Relaxed structures: CsPbInBr5Cl

Hydrostatic pressure was applied to CsPbInBr5Cl. The atoms and the lattice relaxed at each pressure.

CsPbInBr5Cl (P1), at 1.5 GPa, relaxed in PBEsol (GPAW) (doubtful):
9
Lattice="-7.2459 0.005 -0.061 3.6276 -6.2314 0.0795 0.0312 -0.0564 6.0812" pbc="T T T"
Cs -7.157 -0.011 1.159
Br 1.921 -3.364 1.305
Br -1.641 -2.948 1.276
Cl -3.856 -0.027 1.402
In -3.608 -2.081 2.904
Pb 0.015 -4.189 3.37
Br -5.821 -1.553 4.247
Br -3.004 -4.255 4.278
Br -2.071 -0.466 4.316

CsPbInBr5Cl (P1), at 1.5 GPa, relaxed in r2SCAN (VASP):
9
Lattice="-7.3569 0.0081 -0.0575 3.6858 -6.315 0.08 0.0279 -0.0586 6.1748" pbc="T T T"
Cs -7.264 -0.009 1.144
Br -1.675 -2.977 1.323
Br 1.956 -3.414 1.354
Cl -3.919 -0.038 1.447
In -3.664 -2.108 2.953
Pb 0.014 -4.246 3.41
Br -3.06 -4.284 4.335
Br -5.879 -1.575 4.31
Br -2.124 -0.491 4.375

CsPbInBr5Cl (P1), at 3 GPa, relaxed in PBEsol (GPAW) (doubtful):
9
Lattice="-7.1561 0.0182 -0.0622 3.594 -6.158 0.0846 0.0297 -0.0613 5.8614" pbc="T T T"
Cs -7.079 0 1.143
Br 1.866 -3.347 1.214
Br -1.58 -2.94 1.188
Cl -0.212 -6.148 1.384
In -3.557 -2.05 2.755
Pb 0.02 -4.134 3.345
Br -3.002 -4.211 4.148
Br -5.736 -1.478 4.113
Br -2.007 -0.478 4.183

CsPbInBr5Cl (P1), at 3 GPa, relaxed in r2SCAN (VASP):
9
Lattice="-7.2613 0.0147 -0.0578 3.6435 -6.2435 0.0833 0.0257 -0.0622 5.9547" pbc="T T T"
Cs -7.18 -0.003 1.141
Br -1.619 -2.964 1.232
Br 1.903 -3.396 1.26
Cl -3.866 -0.007 1.343
In -3.614 -2.08 2.805
Pb 0.016 -4.197 3.381
Br -3.053 -4.246 4.204
Br -5.799 -1.513 4.175
Br -2.061 -0.499 4.24
